Relaxed structures: Ru3Co2Cu

A uniaxial stress strained Ru3Co2Cu along [010]. Positive strain is tensile. Indices refer to the conventional cell of the ordered crystal (Pm). The atoms and the rest of the lattice relaxed, so that the only stress is the imposed one.

Ru3Co2Cu (Pm), -1% uniaxial strain along [010], spin-polarized, relaxed in PBE (VASP):
{"group": "Pm", "cell": {"a": 4.497, "b": 2.607, "c": 6.438, "beta": 90.02}, "sites": [["Co", "1a", 0.0019, 0, 0.9904], ["Co", "1b", 0.1537, 0.5, 0.6787], ["Cu", "1b", 0.8497, 0.5, 0.3251], ["Ru", "1a", 0.3448, 0, 0.3424], ["Ru", "1a", 0.6612, 0, 0.6662], ["Ru", "1b", 0.4887, 0.5, 0.9972]]}

Ru3Co2Cu (Pm), -2% uniaxial strain along [010], spin-polarized, relaxed in PBE (VASP):
{"group": "Pm", "cell": {"a": 4.514, "b": 2.581, "c": 6.454, "beta": 90.33}, "sites": [["Co", "1a", 0.0016, 0, 0.9904], ["Co", "1b", 0.1547, 0.5, 0.6785], ["Cu", "1b", 0.849, 0.5, 0.3253], ["Ru", "1a", 0.3443, 0, 0.3422], ["Ru", "1a", 0.6616, 0, 0.6665], ["Ru", "1b", 0.4887, 0.5, 0.997]]}

Ru3Co2Cu (Pm), -3% uniaxial strain along [010], spin-polarized, relaxed in PBE (VASP):
{"group": "Pm", "cell": {"a": 4.531, "b": 2.554, "c": 6.47, "beta": 90.64}, "sites": [["Co", "1a", 0.0014, 0, 0.9905], ["Co", "1b", 0.1558, 0.5, 0.6785], ["Cu", "1b", 0.8482, 0.5, 0.3254], ["Ru", "1a", 0.3435, 0, 0.342], ["Ru", "1a", 0.6621, 0, 0.6668], ["Ru", "1b", 0.4889, 0.5, 0.9968]]}

Ru3Co2Cu (Pm), -3% uniaxial strain along [010], other dimensions held, spin-polarized, relaxed in PBE (VASP):
{"group": "Pm", "cell": {"a": 4.481, "b": 2.554, "c": 6.423, "beta": 90.3}, "sites": [["Co", "1a", 0.9993, 0, 0.0091], ["Co", "1b", 0.1576, 0.5, 0.3207], ["Cu", "1b", 0.8478, 0.5, 0.676], ["Ru", "1a", 0.3427, 0, 0.6569], ["Ru", "1a", 0.6653, 0, 0.3342], ["Ru", "1b", 0.4873, 0.5, 0.0031]]}
